Relaxed structures: MoNi2

The outermost plane of Ni on both faces of a (001) film of MoNi2 was replaced by Cu, Pd or Pt. The film has 12 atoms in its cell. They relaxed, at the in-plane lattice that an earlier step gave it.

A (001) film of MoNi2, about 8 Å thick ({0001} on the underlying hexagonal axes), relaxed in PBEsol (VASP):
12
Lattice="4.4342 0.0005 0 -2.1874 3.8571 0 0 0 19.2494" pbc="T T F"
Ni 2.587 1.84 6.536
Ni 0.324 3.157 6.536
Mo 0.351 0.603 6.561
Mo 1.814 3.115 8.545
Ni 1.852 0.59 8.586
Ni -0.4 1.902 8.586
Mo 0.433 0.743 10.704
Ni 2.647 1.956 10.663
Ni 0.395 3.267 10.663
Ni 1.923 0.7 12.713
Ni -0.34 2.018 12.713
Mo 1.896 3.255 12.688

A (001) film of MoNi2, about 8 Å thick ({0001} on the underlying hexagonal axes), with Cu for the outermost Ni, relaxed in PBEsol (VASP):
12
Lattice="4.4342 0.0005 0 -2.1874 3.8571 0 0 0 19.1777" pbc="T T F"
Cu 2.554 1.805 6.342
Cu 0.31 3.112 6.342
Mo 0.305 0.524 6.579
Ni 1.861 0.561 8.539
Ni -0.43 1.896 8.539
Mo 1.801 3.092 8.538
Mo 0.446 0.766 10.639
Ni 2.677 1.962 10.638
Ni 0.386 3.296 10.638
Mo 1.941 3.333 12.598
Cu 1.937 0.746 12.836
Cu -0.307 2.052 12.836

A (001) film of MoNi2, about 8 Å thick ({0001} on the underlying hexagonal axes), with Pd for the outermost Ni, relaxed in PBEsol (VASP):
12
Lattice="4.4342 0.0005 0 -2.1874 3.8571 0 0 0 19.1777" pbc="T T F"
Pd 2.562 1.834 6.273
Pd 0.331 3.133 6.273
Mo 0.331 0.567 6.526
Mo 1.815 3.116 8.531
Ni 1.845 0.582 8.55
Ni -0.405 1.892 8.55
Mo 0.432 0.742 10.647
Ni 2.651 1.966 10.627
Ni 0.401 3.276 10.627
Mo 1.916 3.29 12.652
Pd 1.916 0.724 12.905
Pd -0.315 2.024 12.905

A (001) film of MoNi2, about 8 Å thick ({0001} on the underlying hexagonal axes), with Pt for the outermost Ni, relaxed in PBEsol (VASP):
12
Lattice="4.4342 0.0005 0 -2.1874 3.8571 0 0 0 19.1777" pbc="T T F"
Pt 2.59 1.891 6.294
Pt 0.367 3.186 6.294
Mo 0.36 0.618 6.434
Mo 1.818 3.122 8.544
Ni 1.84 0.603 8.554
Ni -0.383 1.898 8.554
Mo 0.428 0.736 10.633
Ni 2.63 1.959 10.624
Ni 0.407 3.255 10.624
Mo 1.887 3.24 12.743
Pt 1.88 0.672 12.883
Pt -0.343 1.967 12.883
